Relaxed structures: Ga2O3

Films of Ga2O3 with (10-11) faces were cut to different thicknesses. Each has the bulk's composition, and bare surfaces. The in-plane lattice was held at the bulk's, and all atoms relaxed.

The (10-11) surface of Ga2O3 (R-3c), 4.1 Å film, relaxed in PBEsol (VASP):
10
Lattice="5.0057 0 0 -2.5028 4.7132 0 0 0 16.6904" pbc="T T F"
O -1.011 2.993 6.34
Ga 2.529 3.68 7.026
O 3.852 0.322 7.269
Ga -0.333 1.973 7.723
O 1.458 2.392 7.944
O -1.458 4.377 8.747
Ga 2.835 0.082 8.968
O 3.656 1.733 9.422
Ga 2.476 3.088 9.664
O 1.011 3.776 10.35

The (10-11) surface of Ga2O3 (R-3c), 6.2 Å film, relaxed in PBEsol (VASP):
15
Lattice="5.0057 0 0 -2.5028 4.7132 0 0 0 18.7536" pbc="T T F"
O 4.064 0.361 7.148
O 1.59 1.799 7.206
O -0.905 3.5 7.212
Ga 2.318 3.455 7.685
Ga -0.146 1.911 7.889
Ga 2.415 0.296 8.102
O 1.107 3.469 9.225
O 3.616 1.874 9.377
O 1.107 0.278 9.529
Ga 2.415 3.451 10.652
Ga -0.146 1.837 10.864
Ga 2.318 0.292 11.069
O 4.1 0.247 11.541
O 1.59 1.948 11.548
O -0.942 3.386 11.606

The (10-11) surface of Ga2O3 (R-3c), 8.3 Å film, relaxed in PBEsol (VASP):
20
Lattice="5.0057 0 0 -2.5028 4.7132 0 0 0 20.8168" pbc="T T F"
O -1.126 3.066 6.368
O 3.66 0.229 7.209
Ga 2.39 3.57 7.222
Ga -0.361 1.845 7.458
O 1.456 2.03 7.813
Ga 2.441 0.502 8.798
O -1.766 4.4 8.789
O 3.827 1.886 9.234
Ga 2.527 3.303 10.126
O 0.738 3.908 10.136
O 1.765 1.531 10.681
Ga -0.024 2.136 10.691
O -1.325 3.553 11.582
Ga 2.565 0.224 12.019
O 4.269 1.04 12.028
O 1.047 3.409 13.004
Ga 2.864 3.594 13.359
O 1.345 0.497 13.608
Ga 0.113 1.869 13.595
O 3.629 2.374 14.449
